Relaxed structures: Zn3Au3Si2

In Zn3Au3Si2 at 8 GPa, every Au atom was replaced by Fe, Cu or Pt. Each began in the structure of Zn3Au3Si2, and the atoms and the lattice relaxed at 8 GPa within its symmetry.

Zn3Au3Si2 (Pmmm), at 8 GPa, relaxed in PBEsol (Quantum ESPRESSO):
{"group": "Pmmm", "cell": {"a": 3.924, "b": 3.955, "c": 7.517}, "sites": [["Au", "1d", 0.5, 0, 0.5], ["Au", "1e", 0, 0.5, 0], ["Au", "1g", 0, 0.5, 0.5], ["Si", "2q", 0, 0, 0.2455], ["Zn", "1b", 0.5, 0, 0], ["Zn", "2t", 0.5, 0.5, 0.246]]}

Zn3Cu3Si2 (Pmmm), at 8 GPa, relaxed in PBEsol (Quantum ESPRESSO):
{"group": "Pmmm", "cell": {"a": 3.645, "b": 3.655, "c": 7.265}, "sites": [["Cu", "1d", 0.5, 0, 0.5], ["Cu", "1e", 0, 0.5, 0], ["Cu", "1g", 0, 0.5, 0.5], ["Si", "2q", 0, 0, 0.2596], ["Zn", "1b", 0.5, 0, 0], ["Zn", "2t", 0.5, 0.5, 0.2549]]}
